Relaxed structures: GaAlO3

In GaAlO3, every Al atom was replaced by Sc, In or Lu. Each began in the structure of GaAlO3, and the atoms and the lattice relaxed within its symmetry.

GaScO3 (Cm), relaxed in PBEsol (VASP):
{"group": "Cm", "cell": {"a": 12.664, "b": 3.168, "c": 6.037, "beta": 104.84}, "sites": [["Ga", "2a", 0.3421, 0, 0.6885], ["Ga", "2a", 0.4051, 0.5, 0.2039], ["O", "2a", 0.1663, 0, 0.1089], ["O", "2a", 0.1814, 0, 0.5647], ["O", "2a", 0.3336, 0.5, 0.4426], ["O", "2a", 0.3365, 0.5, 0.8899], ["O", "2a", 0.4885, 0, 0.2538], ["O", "2a", 0.4977, 0, 0.7471], ["Sc", "2a", 0.0891, 0, 0.7871], ["Sc", "2a", 0.1598, 0.5, 0.3136]]}

GaScO3 (Cm), held on the lattice of GaAlO3, relaxed in PBEsol (VASP):
{"group": "Cm", "cell": {"a": 12.066, "b": 2.983, "c": 5.723, "beta": 103.81}, "sites": [["Ga", "2a", 0.3305, 0, 0.7101], ["Ga", "2a", 0.4231, 0.5, 0.2052], ["O", "2a", 0.0102, 0.5, 0.3235], ["O", "2a", 0.16, 0, 0.0404], ["O", "2a", 0.1817, 0, 0.5341], ["O", "2a", 0.3204, 0.5, 0.9212], ["O", "2a", 0.3506, 0.5, 0.4621], ["O", "2a", 0.4874, 0, 0.8288], ["Sc", "2a", 0.0592, 0, 0.7098], ["Sc", "2a", 0.177, 0.5, 0.2647]]}
